Relaxed structures: SnS2

In SnS2, one Sn atom in 8 was replaced by Ru, Re or Ir. All runs used one cell of 24 atoms, in which the atoms and the lattice relaxed.

SnS2 (I41/amd), relaxed in N12 (VASP):
{"group": "I4_1/amd", "origin": 2, "cell": {"a": 7.318, "c": 10.337}, "sites": [["S", "16h", 0, 0.0074, 0.2535], ["Sn", "8d", 0, 0, 0.5]]}

SnS2 (I41/amd), relaxed in r2SCAN+D3(BJ) (our DFT code):
{"group": "I4_1/amd", "origin": 2, "cell": {"a": 7.325, "c": 10.349}, "sites": [["S", "16h", 0, 0.0041, 0.2519], ["Sn", "8d", 0, 0, 0.5]]}

SnS2 (I41/amd), relaxed in HSEsol (our DFT code):
{"group": "I4_1/amd", "origin": 2, "cell": {"a": 7.291, "c": 10.304}, "sites": [["S", "16h", 0, 0.0056, 0.2527], ["Sn", "8d", 0, 0, 0.5]]}

Ru substituting for Sn in SnS2 (I41/amd), 1 in 8, spin-polarized, relaxed in r2SCAN (our DFT code):
{"group": "P2/m", "cell": {"a": 7.306, "b": 7.403, "c": 10.358, "beta": 90.62}, "sites": [["Ru", "1c", 0, 0, 0.5], ["S", "2m", 0.0041, 0, 0.7306], ["S", "2m", 0.4945, 0, 0.7482], ["S", "2n", 0.002, 0.5, 0.2478], ["S", "2n", 0.4911, 0.5, 0.7504], ["S", "4o", 0.2332, 0.2301, 0.5018], ["S", "4o", 0.25, 0.2553, 0.9969], ["Sn", "1b", 0, 0.5, 0], ["Sn", "1e", 0.5, 0.5, 0], ["Sn", "1g", 0.5, 0, 0.5], ["Sn", "4o", 0.245, 0.251, 0.7484]]}

Ru substituting for Sn in SnS2 (I41/amd), 1 in 8, spin-polarized, relaxed in PBEsol (our DFT code) (doubtful):
{"group": "P2/m", "cell": {"a": 7.233, "b": 7.346, "c": 10.311, "beta": 90.87}, "sites": [["Ru", "1c", 0, 0, 0.5], ["S", "2m", 0.0023, 0, 0.2728], ["S", "2m", 0.4971, 0, 0.7526], ["S", "2n", 0.0066, 0.5, 0.2497], ["S", "2n", 0.4947, 0.5, 0.7507], ["S", "4o", 0.2312, 0.2282, 0.5014], ["S", "4o", 0.2495, 0.2524, 0.9979], ["Sn", "1b", 0, 0.5, 0], ["Sn", "1e", 0.5, 0.5, 0], ["Sn", "1g", 0.5, 0, 0.5], ["Sn", "4o", 0.2453, 0.2512, 0.7484]]}

Ru substituting for Sn in SnS2 (I41/amd), 1 in 8, spin-polarized, relaxed in N12 (VASP):
{"group": "P2/m", "cell": {"a": 7.24, "b": 7.329, "c": 10.284, "beta": 90.84}, "sites": [["Ru", "1c", 0, 0, 0.5], ["S", "2m", 0.0027, 0, 0.728], ["S", "2m", 0.4918, 0, 0.7494], ["S", "2n", 0.0021, 0.5, 0.2476], ["S", "2n", 0.4898, 0.5, 0.7521], ["S", "4o", 0.2326, 0.2268, 0.5027], ["S", "4o", 0.2496, 0.2564, 0.9962], ["Sn", "1b", 0, 0.5, 0], ["Sn", "1e", 0.5, 0.5, 0], ["Sn", "1g", 0.5, 0, 0.5], ["Sn", "4o", 0.2446, 0.251, 0.7482]]}

Ru substituting for Sn in SnS2 (I41/amd), 1 in 8, spin-polarized, relaxed in r2SCAN+D3(BJ) (our DFT code):
{"group": "P2/m", "cell": {"a": 7.25, "b": 7.339, "c": 10.276, "beta": 90.56}, "sites": [["Ru", "1c", 0, 0, 0.5], ["S", "2m", 0.0021, 0, 0.7322], ["S", "2m", 0.4967, 0, 0.7495], ["S", "2n", 0.0037, 0.5, 0.249], ["S", "2n", 0.4935, 0.5, 0.7493], ["S", "4o", 0.2335, 0.2323, 0.5006], ["S", "4o", 0.2499, 0.2531, 0.9981], ["Sn", "1b", 0, 0.5, 0], ["Sn", "1e", 0.5, 0.5, 0], ["Sn", "1g", 0.5, 0, 0.5], ["Sn", "4o", 0.2454, 0.2508, 0.7484]]}

Re substituting for Sn in SnS2 (I41/amd), 1 in 8, spin-polarized, relaxed in r2SCAN (our DFT code):
{"group": "P2/m", "cell": {"a": 7.33, "b": 7.386, "c": 10.388, "beta": 90.58}, "sites": [["Re", "1c", 0, 0, 0.5], ["S", "2m", 0.0015, 0, 0.7336], ["S", "2m", 0.4928, 0, 0.7484], ["S", "2n", 0, 0.5, 0.2478], ["S", "2n", 0.4919, 0.5, 0.7514], ["S", "4o", 0.2353, 0.2318, 0.5014], ["S", "4o", 0.2498, 0.2553, 0.9971], ["Sn", "1b", 0, 0.5, 0], ["Sn", "1e", 0.5, 0.5, 0], ["Sn", "1g", 0.5, 0, 0.5], ["Sn", "4o", 0.2463, 0.2507, 0.7492]]}

Re substituting for Sn in SnS2 (I41/amd), 1 in 8, spin-polarized, relaxed in PBEsol (our DFT code):
{"group": "P2/m", "cell": {"a": 7.278, "b": 7.333, "c": 10.349, "beta": 90.74}, "sites": [["Re", "1c", 0, 0, 0.5], ["S", "2m", 0.0019, 0, 0.2693], ["S", "2m", 0.4939, 0, 0.7539], ["S", "2n", 0.0029, 0.5, 0.2495], ["S", "2n", 0.495, 0.5, 0.7512], ["S", "4o", 0.2314, 0.2304, 0.5007], ["S", "4o", 0.2493, 0.253, 0.999], ["Sn", "1b", 0, 0.5, 0], ["Sn", "1e", 0.5, 0.5, 0], ["Sn", "1g", 0.5, 0, 0.5], ["Sn", "4o", 0.247, 0.2507, 0.7506]]}

Re substituting for Sn in SnS2 (I41/amd), 1 in 8, spin-polarized, relaxed in N12 (VASP):
{"group": "P2/m", "cell": {"a": 7.258, "b": 7.323, "c": 10.343, "beta": 90.89}, "sites": [["Re", "1c", 0, 0, 0.5], ["S", "2m", 0.0012, 0, 0.7295], ["S", "2m", 0.4888, 0, 0.7511], ["S", "2n", 0.0002, 0.5, 0.2472], ["S", "2n", 0.4902, 0.5, 0.7532], ["S", "4o", 0.232, 0.2275, 0.5028], ["S", "4o", 0.2493, 0.2568, 0.9967], ["Sn", "1b", 0, 0.5, 0], ["Sn", "1e", 0.5, 0.5, 0], ["Sn", "1g", 0.5, 0, 0.5], ["Sn", "4o", 0.2457, 0.2508, 0.7503]]}

Re substituting for Sn in SnS2 (I41/amd), 1 in 8, spin-polarized, relaxed in r2SCAN+D3(BJ) (our DFT code):
{"group": "P2/m", "cell": {"a": 7.278, "b": 7.325, "c": 10.306, "beta": 90.51}, "sites": [["Re", "1c", 0, 0, 0.5], ["S", "2m", 0.0001, 0, 0.2649], ["S", "2m", 0.4951, 0, 0.7494], ["S", "2n", 0.0014, 0.5, 0.2488], ["S", "2n", 0.4943, 0.5, 0.7502], ["S", "4o", 0.2358, 0.2342, 0.5004], ["S", "4o", 0.2497, 0.2532, 0.9982], ["Sn", "1b", 0, 0.5, 0], ["Sn", "1e", 0.5, 0.5, 0], ["Sn", "1g", 0.5, 0, 0.5], ["Sn", "4o", 0.2467, 0.2506, 0.7492]]}

Re substituting for Sn in SnS2 (I41/amd), 1 in 8, spin-polarized, relaxed in HSE06 (our DFT code):
{"group": "P2/m", "cell": {"a": 7.318, "b": 7.375, "c": 10.378, "beta": 90.63}, "sites": [["Re", "1c", 0, 0, 0.5], ["S", "2m", 0.0028, 0, 0.7336], ["S", "2m", 0.4908, 0, 0.7471], ["S", "2n", 0.0017, 0.5, 0.753], ["S", "2n", 0.4901, 0.5, 0.7522], ["S", "4o", 0.2361, 0.2312, 0.502], ["S", "4o", 0.2498, 0.2568, 0.9961], ["Sn", "1b", 0, 0.5, 0], ["Sn", "1e", 0.5, 0.5, 0], ["Sn", "1g", 0.5, 0, 0.5], ["Sn", "4o", 0.2461, 0.2505, 0.7489]]}

Re substituting for Sn in SnS2 (I41/amd), 1 in 8, spin-polarized, relaxed in HSEsol (our DFT code):
{"group": "P2/m", "cell": {"a": 7.242, "b": 7.293, "c": 10.26, "beta": 90.59}, "sites": [["Re", "1c", 0, 0, 0.5], ["S", "2m", 0.001, 0, 0.7347], ["S", "2m", 0.493, 0, 0.7484], ["S", "2n", 0.0001, 0.5, 0.2481], ["S", "2n", 0.4924, 0.5, 0.7512], ["S", "4o", 0.236, 0.233, 0.501], ["S", "4o", 0.2498, 0.2547, 0.9973], ["Sn", "1b", 0, 0.5, 0], ["Sn", "1e", 0.5, 0.5, 0], ["Sn", "1g", 0.5, 0, 0.5], ["Sn", "4o", 0.2463, 0.2505, 0.749]]}

Ir substituting for Sn in SnS2 (I41/amd), 1 in 8, spin-polarized, relaxed in r2SCAN (our DFT code):
{"group": "P2/m", "cell": {"a": 7.313, "b": 7.398, "c": 10.387, "beta": 90.98}, "sites": [["Ir", "1c", 0, 0, 0.5], ["S", "2m", 0.0032, 0, 0.7286], ["S", "2m", 0.4946, 0, 0.7508], ["S", "2n", 0.0016, 0.5, 0.2473], ["S", "2n", 0.4903, 0.5, 0.7511], ["S", "4o", 0.2317, 0.2255, 0.5032], ["S", "4o", 0.2498, 0.2554, 0.9972], ["Sn", "1b", 0, 0.5, 0], ["Sn", "1e", 0.5, 0.5, 0], ["Sn", "1g", 0.5, 0, 0.5], ["Sn", "4o", 0.2456, 0.2503, 0.7498]]}

Ir substituting for Sn in SnS2 (I41/amd), 1 in 8, spin-polarized, relaxed in PBEsol (our DFT code) (doubtful):
{"group": "P2/m", "cell": {"a": 7.237, "b": 7.352, "c": 10.318, "beta": 90.82}, "sites": [["Ir", "1c", 0, 0, 0.5], ["S", "2m", 0.0006, 0, 0.727], ["S", "2m", 0.4998, 0, 0.2457], ["S", "2n", 0.0034, 0.5, 0.2487], ["S", "2n", 0.4957, 0.5, 0.7504], ["S", "4o", 0.2315, 0.2266, 0.5021], ["S", "4o", 0.2498, 0.2526, 0.9985], ["Sn", "1b", 0, 0.5, 0], ["Sn", "1e", 0.5, 0.5, 0], ["Sn", "1g", 0.5, 0, 0.5], ["Sn", "4o", 0.2483, 0.2503, 0.7497]]}

Ir substituting for Sn in SnS2 (I41/amd), 1 in 8, spin-polarized, relaxed in N12 (VASP) (doubtful):
{"group": "P2/m", "cell": {"a": 7.225, "b": 7.351, "c": 10.301, "beta": 90.92}, "sites": [["Ir", "1c", 0, 0, 0.5], ["S", "2m", 0.0044, 0, 0.7268], ["S", "2m", 0.4944, 0, 0.7514], ["S", "2n", 0.0004, 0.5, 0.2467], ["S", "2n", 0.4908, 0.5, 0.7522], ["S", "4o", 0.2324, 0.2239, 0.5039], ["S", "4o", 0.2498, 0.2567, 0.9965], ["Sn", "1b", 0, 0.5, 0], ["Sn", "1e", 0.5, 0.5, 0], ["Sn", "1g", 0.5, 0, 0.5], ["Sn", "4o", 0.2468, 0.2507, 0.7496]]}

Ir substituting for Sn in SnS2 (I41/amd), 1 in 8, spin-polarized, relaxed in r2SCAN+D3(BJ) (our DFT code):
{"group": "P2/m", "cell": {"a": 7.26, "b": 7.333, "c": 10.304, "beta": 90.85}, "sites": [["Ir", "1c", 0, 0, 0.5], ["S", "2m", 0.0018, 0, 0.73], ["S", "2m", 0.4975, 0, 0.7519], ["S", "2n", 0.0029, 0.5, 0.2483], ["S", "2n", 0.4931, 0.5, 0.7499], ["S", "4o", 0.2324, 0.2279, 0.5023], ["S", "4o", 0.2498, 0.2531, 0.9985], ["Sn", "1b", 0, 0.5, 0], ["Sn", "1e", 0.5, 0.5, 0], ["Sn", "1g", 0.5, 0, 0.5], ["Sn", "4o", 0.2464, 0.2501, 0.7499]]}
